Relaxed structures: AlN

Sheets with different numbers of (0001) layers were taken from layered AlN, stacked as in the bulk. Each sheet stands free in vacuum, and its atoms and in-plane lattice relaxed.

A sheet of AlN (P-6m2), 1 layer, relaxed in rVV10:
2
Lattice="3.1291 0 0 -1.5645 2.7099 0 0 0 13" pbc="T T F"
Al 0 0 6.5
N 1.565 0.903 6.5

A sheet of AlN (P-6m2), 2 layers, relaxed in rVV10:
4
Lattice="3.1371 0 0 -1.5686 2.7168 0 0 0 16.0012" pbc="T T F"
Al 0 0 6.492
N 1.569 0.906 6.486
Al 1.569 0.906 9.498
N 0 1.811 9.526

A sheet of AlN (P-6m2), 3 layers, relaxed in rVV10:
6
Lattice="3.1401 0 0 -1.5701 2.7194 0 0 0 19.0023" pbc="T T F"
Al 0 0 6.485
N 1.57 0.906 6.481
Al 1.57 0.906 9.501
N 0 1.813 9.501
Al 0 0 12.518
N 1.57 0.906 12.522

A sheet of AlN (P-6m2), 4 layers, relaxed in rVV10:
8
Lattice="3.1416 0 0 -1.5708 2.7207 0 0 0 22.0035" pbc="T T F"
Al 0 0 6.48
N 1.571 0.907 6.476
Al 1.571 0.907 9.495
N 0 1.814 9.497
Al 0 0 12.509
N 1.571 0.907 12.508
Al 1.571 0.907 15.51
N 0 1.814 15.538
